Relaxed structures: CoP2

Films of CoP2 with (010) faces were cut to different thicknesses. Each has the bulk's composition, and bare surfaces. The in-plane lattice was held at the bulk's, and all atoms relaxed.

CoP2 (P21/c), relaxed in PBE:
{"group": "P2_1/c", "cell": {"a": 5.54, "b": 5.545, "c": 5.613, "beta": 114.36}, "sites": [["Co", "4e", 0.2721, 0.0013, 0.2887], ["P", "4e", 0.1575, 0.6273, 0.3688], ["P", "4e", 0.3392, 0.1289, 0.6824]]}

The (010) surface of CoP2 (P21/c), 5.5 Å film, relaxed in PBE:
12
Lattice="5.6134 -0.0001 0 -2.2851 5.0466 0 0 0 17.2015" pbc="T T F"
P 3.039 1.677 6.517
P -1.29 4.364 6.6
Co 2.363 3.593 7.345
Co 1.065 1.392 7.36
P 4.551 0.753 7.818
P 0.257 3.361 7.835
P 1.744 0.753 9.383
P 3.064 3.361 9.366
Co 3.872 1.392 9.841
Co -0.444 3.593 9.856
P 1.516 4.364 10.601
P 0.232 1.677 10.685

The (010) surface of CoP2 (P21/c), 8.3 Å film, relaxed in PBE:
18
Lattice="5.6134 -0.0001 0 -2.2851 5.0466 0 0 0 19.9738" pbc="T T F"
P 3.02 1.706 6.453
P -1.363 4.429 6.586
Co 1.032 1.445 7.345
Co 2.326 3.61 7.345
P 4.493 0.799 7.862
P 0.198 3.406 7.859
P 1.738 0.798 9.288
P 3.085 3.314 9.293
Co 3.824 1.355 10.002
Co -0.495 3.692 9.972
P 0.243 1.732 10.68
P 1.59 4.249 10.685
P 3.13 1.64 12.115
P -1.165 4.248 12.112
Co 1.002 1.437 12.629
Co 2.296 3.602 12.628
P 4.691 0.617 13.388
P 0.309 3.34 13.521

The (010) surface of CoP2 (P21/c), 11.1 Å film, relaxed in PBE:
24
Lattice="5.6134 -0.0001 0 -2.2851 5.0466 0 0 0 22.7462" pbc="T T F"
P 3.04 1.686 6.486
P -1.312 4.385 6.584
Co 1.055 1.413 7.344
Co 2.356 3.593 7.341
P 4.524 0.775 7.875
P 0.232 3.378 7.871
P 1.74 0.779 9.294
P 3.097 3.311 9.291
Co 3.83 1.351 10.008
Co -0.474 3.664 9.988
P 0.268 1.704 10.688
P 1.614 4.24 10.687
P 3.075 1.704 12.058
P -1.193 4.24 12.059
Co 1.023 1.351 12.738
Co 2.333 3.664 12.758
P 4.546 0.779 13.452
P 0.29 3.311 13.455
P 1.717 0.775 14.872
P 3.038 3.378 14.875
Co 3.862 1.413 15.402
Co -0.45 3.593 15.405
P 1.495 4.385 16.163
P 0.233 1.686 16.26
